La2Rh2In3 (C2/m)

The starting structure is a calculated one from the Alexandria database (agm002235914).

The geometry is from r2SCAN (our DFT code, 500 eV cutoff) under symmetry constraints. Single-point runs followed with the hybrid HSE06 (our DFT code). Values from PBEsol (our DFT code) and the machine-learned potential MACE-MPA-0 follow a separate relaxation.

Computing times, on virtual CPUs of a shared AMD EPYC server
Method | k-points | One run
r2SCAN (our DFT code) | 10×10×6 | 2.1 min on 1 CPU
r2SCAN (VASP) | 10×10×6 | not given
PBEsol (our DFT code) | 10×10×6 | 76 s on 1 CPU
r2SCAN+SOC (our DFT code) | 10×10×6 | 3 min on 4 CPUs
HSE06 (our DFT code) | 10×10×6 | 92 s on 16 CPUs
MACE-MPA-0 | n/a | under 1 s on 1 CPU
One run is the wall time to compute the 7-atom cell from scratch, at fixed geometry with those k-points, plus any analysis of its bands, orbitals and charges, which differs between methods.

HSE06 tends to make a metal's bands too wide and its moments too large, so a GGA is often nearer to measurement. The density of states is a broadened average over interpolated bands, and can be 20% or more from the value at the Fermi level itself.

data_La2Rh2In3
_symmetry_space_group_name_H-M 'C2/m'
_symmetry_Int_Tables_number 12
_cell_length_a 10.304
_cell_length_b 4.506
_cell_length_c 7.673
_cell_angle_alpha 90
_cell_angle_beta 112.86
_cell_angle_gamma 90
loop_
_atom_site_label
_atom_site_fract_x
_atom_site_fract_y
_atom_site_fract_z
Rh1 0.629 0 0.2084
In1 0 0 0
In2 0.1361 0 0.4452
La1 0.3587 0 0.2188

Formation energy (eV/atom): r2SCAN gives −0.739, PBEsol gives −0.646, MACE-MPA-0 gives −0.664
Volume per atom (Å³): r2SCAN gives 23.45, PBEsol gives 22.65, MACE-MPA-0 gives 23.78
Bulk modulus (GPa): PBEsol gives 89, MACE-MPA-0 gives 71
Density of states at E_F (states/eV per atom): r2SCAN gives 0.62, HSE06 gives 0.53, PBEsol gives 0.66
Shear modulus (GPa): PBEsol gives 29, MACE-MPA-0 gives 24
Debye temperature from elasticity (K): PBEsol gives 215, MACE-MPA-0 gives 200
Highest phonon at Γ (cm⁻¹): PBEsol gives 186, MACE-MPA-0 gives 172

It has no band gap in r2SCAN. It has none in HSE06 either.

At 0 K, PBEsol finds no imaginary vibration at the zone centre.